Relaxed structures: Hf2Ta3C5

The amount of O in Hf2Ta3C5 was varied, by putting it in place of one C atom (site 2 of 3) in cells of 30 and 10 atoms. In each cell the atoms and the lattice relaxed.

Hf2Ta3C5 (R-3m), relaxed in r2SCAN (VASP):
{"group": "R-3m", "cell": {"a": 3.199, "c": 39.273}, "sites": [["C", "3b", 0, 0, 0.5], ["C", "6c", 0, 0, 0.1018], ["C", "6c", 0, 0, 0.3008], ["Hf", "6c", 0, 0, 0.4002], ["Ta", "3a", 0, 0, 0], ["Ta", "6c", 0, 0, 0.1988]]}

Hf2Ta3C5 (R-3m), relaxed in rev-vdW-DF2 (CP2K):
{"group": "R-3m", "cell": {"a": 3.186, "c": 39.099}, "sites": [["C", "3b", 0, 0, 0.5], ["C", "6c", 0, 0, 0.1018], ["C", "6c", 0, 0, 0.3009], ["Hf", "6c", 0, 0, 0.4003], ["Ta", "3a", 0, 0, 0], ["Ta", "6c", 0, 0, 0.1989]]}

O substituting for C (site 2 of 3) in Hf2Ta3C5 (R-3m), 6.67% O, relaxed in r2SCAN (VASP):
30
Lattice="4.8106 -2.7774 0.0006 4.8095 2.7756 0.0003 -1.6023 0.9251 13.0675" pbc="T T T"
C 3.207 -1.85 1.292
C 1.602 0.925 1.292
O 4.808 0.925 1.385
Hf 3.16 1.877 2.64
Hf 4.81 -0.979 2.657
Hf 1.649 -0.9 2.657
C 3.213 0.002 3.974
C 6.407 0.002 3.975
C 4.81 2.768 3.974
Ta 4.795 0.933 5.219
Ta 1.62 0.932 5.294
Ta 8.019 0.906 5.294
C 4.809 -0.924 6.53
C 3.212 1.847 6.534
C 6.41 1.849 6.53
Ta 3.218 0.034 7.789
Ta 6.425 -0.008 7.787
Ta 4.785 2.748 7.789
C 3.209 -1.849 9.071
C 1.602 0.922 9.07
C 4.813 0.923 9.073
Hf 4.812 -0.927 10.388
Hf 6.414 1.849 10.388
Hf 3.209 1.849 10.521
C 3.207 0.005 11.808
C 6.421 -0.006 11.807
C 4.805 2.772 11.808
Ta 3.21 -1.675 13.028
Ta 1.452 0.835 13.028
Ta 4.965 0.835 13.027

O substituting for C (site 2 of 3) in Hf2Ta3C5 (R-3m), 6.67% O, relaxed in PBEsol (VASP):
30
Lattice="4.7809 -2.7602 0.0002 4.7794 2.7577 0.0001 -1.5932 0.9199 12.9973" pbc="T T T"
C 3.187 -1.839 1.28
C 1.592 0.919 1.28
O 4.779 0.919 1.346
Hf 4.781 -0.97 2.64
Hf 1.636 -0.896 2.64
Hf 3.143 1.863 2.632
C 3.191 0 3.955
C 6.369 0.001 3.956
C 4.781 2.753 3.955
Ta 4.773 0.923 5.194
Ta 1.602 0.923 5.256
Ta 7.968 0.908 5.256
C 4.78 -0.918 6.495
C 3.189 1.837 6.499
C 6.371 1.837 6.495
Ta 3.195 0.022 7.753
Ta 6.379 -0.005 7.752
Ta 4.764 2.74 7.753
C 3.188 -1.837 9.021
C 1.591 0.917 9.021
C 4.782 0.917 9.023
Hf 4.781 -0.92 10.343
Hf 6.373 1.837 10.343
Hf 3.188 1.838 10.447
C 3.186 0.005 11.747
C 6.38 -0.006 11.746
C 4.774 2.755 11.747
Ta 3.188 -1.685 12.963
Ta 1.459 0.841 12.963
Ta 4.915 0.84 12.962

O substituting for C (site 2 of 3) in Hf2Ta3C5 (R-3m), 6.67% O, relaxed in rev-vdW-DF2 (CP2K):
30
Lattice="4.7888 -2.7648 0.0003 4.788 2.7634 0.0001 -1.5957 0.9213 13.012" pbc="T T T"
C 3.192 -1.843 1.281
C 1.595 0.921 1.281
O 4.786 0.922 1.347
Hf 4.789 -0.975 2.646
Hf 1.642 -0.895 2.646
Hf 3.146 1.869 2.637
C 3.197 0.001 3.96
C 6.38 0.002 3.961
C 4.789 2.758 3.96
Ta 4.781 0.925 5.199
Ta 1.605 0.925 5.264
Ta 7.982 0.91 5.264
C 4.789 -0.919 6.503
C 3.196 1.84 6.506
C 6.382 1.84 6.503
Ta 3.201 0.023 7.76
Ta 6.391 -0.005 7.76
Ta 4.772 2.744 7.76
C 3.193 -1.841 9.03
C 1.594 0.919 9.03
C 4.79 0.92 9.032
Hf 4.789 -0.921 10.351
Hf 6.384 1.841 10.351
Hf 3.193 1.842 10.461
C 3.192 0.003 11.761
C 6.389 -0.003 11.761
C 4.784 2.762 11.761
Ta 3.194 -1.687 12.977
Ta 1.462 0.842 12.977
Ta 4.924 0.842 12.976

O substituting for C (site 2 of 3) in Hf2Ta3C5 (R-3m), 20% O, relaxed in r2SCAN (VASP):
10
Lattice="-3.197 0 0 1.5985 -2.7686 0 1.5985 0.9229 13.0987" pbc="T T T"
O 0 -1.846 1.371
Hf -1.598 -0.923 2.762
C 0 0 3.957
Ta 0 -1.846 5.264
C 1.598 -0.923 6.556
Ta 0 0 7.805
C 0 -1.846 9.074
Hf 1.598 -0.923 10.464
C 0 0 11.837
Ta 0 -1.846 12.951

O substituting for C (site 2 of 3) in Hf2Ta3C5 (R-3m), 20% O, relaxed in PBEsol (VASP):
10
Lattice="-3.1792 0 0 1.5896 -2.7532 0 1.5896 0.9177 12.9993" pbc="T T T"
O 0 -1.835 1.341
Hf -1.59 -0.918 2.711
C 0 0 3.932
Ta 0 -1.835 5.218
C 1.59 -0.918 6.499
Ta 0 0 7.751
C 0 -1.835 9.014
Hf 1.59 -0.918 10.387
C 0 0 11.756
Ta 0 -1.835 12.887

O substituting for C (site 2 of 3) in Hf2Ta3C5 (R-3m), 20% O, relaxed in rev-vdW-DF2 (CP2K):
10
Lattice="-3.186 0 0 1.593 -2.7591 0 1.593 0.9197 13.0276" pbc="T T T"
O 0 -1.839 1.349
Hf -1.593 -0.92 2.731
C 0 0 3.94
Ta 0 -1.839 5.234
C 1.593 -0.92 6.516
Ta 0 0 7.765
C 0 -1.839 9.028
Hf 1.593 -0.92 10.405
C 0 0 11.778
Ta 0 -1.839 12.904
